Computed properties of TiCrSe3 (R3c)

TiCrSe3 was built from TiCrO3 (R3c; itself made from Cr2O3 by substitution) by replacing O by Se.

We optimised the atoms and lattice with plane-wave PBE in Quantum ESPRESSO, keeping the symmetry.

Computing times, on virtual CPUs of a shared server
Method | k-points | One run
PBE (Quantum ESPRESSO) | 7×7×7 | 4.3 min on 8 CPUs
One run is the wall time to compute the 10-atom cell from scratch, at fixed geometry with those k-points, plus any analysis of its bands, orbitals and charges, which differs between methods.

The density of states is a broadened average over interpolated bands, and can be 20% or more from the value at the Fermi level itself. Bulk TiCrSe3 was computed with parallel spins. At its relaxed geometry under PBE, one antiparallel start ends about 45 meV per magnetic atom higher, and no other order was tried.

data_TiCrSe3
_symmetry_space_group_name_H-M 'R3c'
_symmetry_Int_Tables_number 161
_cell_length_a 6.331
_cell_length_b 6.331
_cell_length_c 17.482
_cell_angle_alpha 90
_cell_angle_beta 90
_cell_angle_gamma 120
loop_
_atom_site_label
_atom_site_fract_x
_atom_site_fract_y
_atom_site_fract_z
Se1 0.3309 0.0016 0.2491
Ti1 0 0 0.168
Cr1 0 0 0.3347

Formation energy (eV/atom): PBE gives −0.784
Spin moment per atom (μB): PBE gives 0.46
Volume per atom (Å³): PBE gives 20.23
Density of states at E_F (states/eV per atom): PBE gives 0.66

It has no band gap in PBE, and the states at the Fermi level are mainly Ti d and Cr d. Local-orbital PBE in the program CP2K has no result, as it didn't converge within the allowed steps.